Co6PdNi (P3m1)

The starting structure is that of Co (P6_3/mmc), with 1/8 of the Co replaced by Ni and 1/8 of the Co replaced by Pd in one ordered arrangement.

Structure relaxed by r2SCAN in our DFT code. Also run on that structure: the hybrid HSE06 (our DFT code). Relaxed separately: PBEsol (our DFT code) and the machine-learned potential SevenNet-0.

Computing times, on virtual CPUs of a shared AMD EPYC server
Method | k-points | One run
r2SCAN (our DFT code) | 17×17×2 | 64 s on 4 CPUs
r2SCAN (VASP) | 17×17×2 | not given
PBEsol (our DFT code) | 17×17×2 | 1.7 min on 1 CPU
r2SCAN+rVV10 (our DFT code) | 17×17×2 | 2.6 min on 2 CPUs
HSE06 (our DFT code) | 16×16×2 | 72 s on 16 CPUs
HSEsol (our DFT code) | 16×16×2 | 84 s on 16 CPUs
SevenNet-0 | n/a | under 1 s on 1 CPU
One run is the wall time to compute the 8-atom cell from scratch, at fixed geometry with those k-points, plus any analysis of its bands, orbitals and charges, which differs between methods.

r2SCAN tends to overstate a metal's moments. HSE06 tends to make a metal's bands too wide and its moments too large, so a GGA is often nearer to measurement. The density of states is a broadened average over interpolated bands, and can be 20% or more from the value at the Fermi level itself. Bulk Co6PdNi was computed with parallel spins. At its relaxed geometry under PBEsol, one antiparallel start ends within 15 meV per magnetic atom, so the true order is left open. A review of the runs doubts the spin moment per atom, density of states and formation energy from HSE06 (our DFT code) and HSEsol (our DFT code), as the run may have ended in a false, metastable or unconverged electronic or spin state.

The crystal is trigonal, P3m1 (No. 156), with a = 2.532 Å, c = 16.299 Å. Its sites are Co 1a (0, 0, 0.0580), 1b (1/3, 2/3, 0.1825), 1a (0, 0, 0.3010), 1a (0, 0, 0.5731), 1a (0, 0, 0.8164), 1b (1/3, 2/3, 0.9373); Ni 1b (1/3, 2/3, 0.6947); Pd 1b (1/3, 2/3, 0.4368).

Property | r2SCAN | HSE06 | PBEsol | SevenNet-0
Formation energy (eV/atom) | 0.046 | n/a | 0.061 | 0.054
Spin moment per atom (μB) | 1.50 | 1.56 | 1.35 | n/a
Volume per atom (Å³) | 11.31 | n/a | 11.03 | 11.64
Bulk modulus (GPa) | n/a | n/a | 231 | 200
Density of states at E_F (states/eV per atom) | 0.79 | 0.33 | 0.94 | n/a
Shear modulus (GPa) | n/a | n/a | 103 | 64
Debye temperature from elasticity (K) | n/a | n/a | 486 | 390
Highest phonon at Γ (cm⁻¹) | n/a | n/a | 297 | 301

It has no band gap in r2SCAN, and the states at the Fermi level are mainly Co d. It has none in HSE06 or HSEsol either.

At 0 K, PBEsol finds no imaginary vibration at the zone centre. In r2SCAN it is unstable against its elements.